Relaxed structures: MgIn2SnO6

One point defect at a time was put into MgIn2SnO6: Sn vacancy; Mg-on-Sn antisite. The perfect cell has 40 atoms. Its lattice was held, and the atoms relaxed.

A neutral Sn vacancy in MgIn2SnO6 (R3), 40-atom cell, spin-polarized, relaxed in r2SCAN (VASP):
{"group": "R3", "cell": {"a": 10.775, "c": 14.311}, "sites": [["In", "3a", 0, 0, 0.3015], ["In", "3a", 0, 0, 0.7861], ["In", "9b", 0.1669, 0.3401, 0.6195], ["In", "9b", 0.1682, 0.3395, 0.1165], ["Mg", "3a", 0, 0, 0.0021], ["Mg", "9b", 0.1679, 0.8291, 0.3351], ["O", "9b", 0.0073, 0.6506, 0.399], ["O", "9b", 0.0091, 0.1658, 0.3866], ["O", "9b", 0.0094, 0.3533, 0.8941], ["O", "9b", 0.0128, 0.8209, 0.2316], ["O", "9b", 0.0145, 0.8588, 0.8976], ["O", "9b", 0.0171, 0.1894, 0.7294], ["O", "9b", 0.1547, 0.6906, 0.231], ["O", "9b", 0.1757, 0.4868, 0.7324], ["Sn", "9b", 0.1663, 0.8312, 0.8298]]}

A neutral Sn vacancy in MgIn2SnO6 (R3), 40-atom cell, spin-polarized, relaxed in PBEsol (VASP):
{"group": "R3", "cell": {"a": 10.786, "c": 14.295}, "sites": [["In", "3a", 0, 0, 0.3], ["In", "3a", 0, 0, 0.7866], ["In", "9b", 0.1677, 0.338, 0.6185], ["In", "9b", 0.1701, 0.3413, 0.1181], ["Mg", "3a", 0, 0, 0.003], ["Mg", "9b", 0.1681, 0.8263, 0.3339], ["O", "9b", 0.0068, 0.6501, 0.3993], ["O", "9b", 0.0089, 0.354, 0.8952], ["O", "9b", 0.009, 0.167, 0.3843], ["O", "9b", 0.0116, 0.8226, 0.2322], ["O", "9b", 0.0146, 0.8594, 0.8981], ["O", "9b", 0.0172, 0.1893, 0.7303], ["O", "9b", 0.1559, 0.69, 0.2302], ["O", "9b", 0.1734, 0.4857, 0.7324], ["Sn", "9b", 0.1669, 0.8319, 0.8301]]}

A neutral Mg-on-Sn antisite in MgIn2SnO6 (R3), 40-atom cell, spin-polarized, relaxed in r2SCAN (VASP):
{"group": "R3", "cell": {"a": 10.775, "c": 14.311}, "sites": [["In", "3a", 0, 0, 0.292], ["In", "3a", 0, 0, 0.7851], ["In", "9b", 0.0012, 0.5014, 0.2831], ["In", "9b", 0.1704, 0.8294, 0.1193], ["Mg", "3a", 0, 0, 0.0004], ["Mg", "3a", 0, 0, 0.5004], ["Mg", "9b", 0.1664, 0.8298, 0.3309], ["O", "9b", 0.0071, 0.6505, 0.3983], ["O", "9b", 0.0093, 0.8238, 0.2311], ["O", "9b", 0.0103, 0.3551, 0.8957], ["O", "9b", 0.0124, 0.8559, 0.8962], ["O", "9b", 0.0144, 0.1899, 0.7306], ["O", "9b", 0.0168, 0.1569, 0.3977], ["O", "9b", 0.1716, 0.4851, 0.7306], ["O", "9b", 0.1764, 0.6897, 0.2299], ["Sn", "9b", 0.1666, 0.335, 0.8286]]}

A neutral Mg-on-Sn antisite in MgIn2SnO6 (R3), 40-atom cell, spin-polarized, relaxed in PBEsol (VASP):
{"group": "R3", "cell": {"a": 10.786, "c": 14.295}, "sites": [["In", "3a", 0, 0, 0.2924], ["In", "3a", 0, 0, 0.785], ["In", "9b", 0.0017, 0.5021, 0.2828], ["In", "9b", 0.1702, 0.3414, 0.1191], ["Mg", "3a", 0, 0, 0.0008], ["Mg", "3a", 0, 0, 0.4996], ["Mg", "9b", 0.1666, 0.8308, 0.3315], ["O", "9b", 0.0066, 0.6504, 0.3982], ["O", "9b", 0.0101, 0.3549, 0.896], ["O", "9b", 0.0108, 0.8245, 0.2305], ["O", "9b", 0.0119, 0.8562, 0.8963], ["O", "9b", 0.0154, 0.1899, 0.7304], ["O", "9b", 0.0157, 0.1566, 0.3974], ["O", "9b", 0.1712, 0.4845, 0.7303], ["O", "9b", 0.1766, 0.6905, 0.2303], ["Sn", "9b", 0.1672, 0.3352, 0.8291]]}
